HfNbSi2 (Immm)

HfNbSi2 was built from TiNbSi2 (Pmm2; itself made from TiSi by substitution) by replacing Ti by Hf.

The DFT code relaxed the cell in PBEsol, with the DFT code's soft PAW datasets, plane waves to 420 eV, Gaussian smearing of 0.1 eV. A copy was also relaxed with the machine-learned potential PET-OMat-S and r2SCAN.

Computing times, on virtual CPUs of a shared Intel Xeon (Granite Rapids) server
Method | k-points | One run
PBEsol | 12×12×12 | 1.8 min on 1 CPU
r2SCAN | 12×12×12 | 96 s on 1 CPU
PET-OMat-S | n/a | under 1 s on 1 CPU
One run is the wall time to compute the 4-atom cell from scratch, at fixed geometry with those k-points, plus any analysis of its bands, orbitals and charges, which differs between methods.

A machine-learned potential finds that this structure, once disturbed, distorts and gains at least 291 meV per atom. The density of states is a broadened average over interpolated bands, and can be 20% or more from the value at the Fermi level itself. The Fermi velocity is from interpolated bands, which at times puts it 10 to 20% too low.

data_HfNbSi2
_symmetry_space_group_name_H-M 'Immm'
_symmetry_Int_Tables_number 71
_cell_length_a 3.671
_cell_length_b 4.68
_cell_length_c 7.561
_cell_angle_alpha 90
_cell_angle_beta 90
_cell_angle_gamma 90
loop_
_atom_site_label
_atom_site_fract_x
_atom_site_fract_y
_atom_site_fract_z
Si1 0.5 0 0.2472
Hf1 0 0 0.5
Nb1 0 0 0

Formation energy (eV/atom): PBEsol gives −0.490, PET-OMat-S gives −0.412, r2SCAN gives −0.416
Volume per atom (Å³): PBEsol gives 16.24, PET-OMat-S gives 16.81, r2SCAN gives 16.57
Density of states at E_F (states/eV per atom): PBEsol gives 0.40, r2SCAN gives 0.38
Highest phonon at Γ (cm⁻¹): PBEsol gives 364, PET-OMat-S gives 363
Mean Fermi velocity (10⁵ m/s): PBEsol gives 6.3, r2SCAN gives 6.5

It has no band gap in PBEsol, and the states at the Fermi level are mainly Nb d and Hf d.

At 0 K, PBEsol finds it unstable against strain.